Ba3Ni4Ge12Si4 (I4/mmm)

The starting structure is that of Ba3Ir4Ge16 (I4/mmm), with Ir replaced by Ni, and the Ge on one of its sites replaced by Si.

Method
VASP relaxed the atoms and the lattice in PBE, with PBE PAW potentials (Si, Ni_pv, Ge_d, Ba_sv_GW), a 520 eV cutoff, Gaussian smearing of 0.1 eV and 4×4×4 k-points along the computed cell's own vectors. The spins are collinear and spin–orbit coupling is left out, so no moment has an orbital part. An atom's moment is the part within a sphere round it, so the atoms' moments needn't add up to the cell's.

Computing times, on virtual CPUs of a shared Intel Xeon server
Method | k-points | Work | Runs | Total CPU time
PBE (VASP) | 4×4×4 | 1 cell of 23 atoms, relaxed | 6 | 6.6 h
A total includes any relaxation, mostly from another method's geometry, and further runs for band edges, spin states, other properties or references, whose cells and meshes can differ.

The PBE formation energy is against the pure elements, each relaxed by the same method, and has no fitted corrections. In a test on known compounds, such values lay typically 0.05 eV per atom from measured enthalpies, and over 0.18 in one case of ten. It doesn't show whether the crystal is stable against other compounds.

Structure
The crystal is tetragonal, I4/mmm (No. 139), with a = 6.281 Å, c = 22.909 Å. These and the sites are of the conventional cell, and the computed one has 23 atoms.

Element | Site | Position | Spin moment in PBE (μB)
Si | 8j | 0.2159, 1/2, 0 | 0.00
Ni | 8g | 0, 1/2, 0.0831 | 0.00
Ge | 16m | 0.2457, 0.2457, 0.1254 | 0.00
Ge | 4e | 0, 0, 0.1964 | 0.00
Ge | 4e | 0, 0, 0.3084 | 0.00
Ba | 4d | 0, 1/2, 1/4 | 0.00
Ba | 2a | 0, 0, 0 | 0.00

Results
Net spin moment of the 23-atom cell: PBE gives 0.00 μB
Formation energy: PBE gives −0.299 eV/atom
Volume: PBE gives 19.65 Å³ per atom

In PBE the state given has no atom with a moment of 0.1 μB or more, and no gap or one of under 0.1 eV. Its spins started with sizes of 1.5 μB on Ni. The crystal was first relaxed from a start with parallel spins, and two other patterns of signs were then tried at that geometry. Both ended with much the same moments as the first. An order that wasn't tried may lie lower. The relaxation kept the symmetry of the atoms and their starting spins. Any distortions of under 0.02 Å were then averaged out.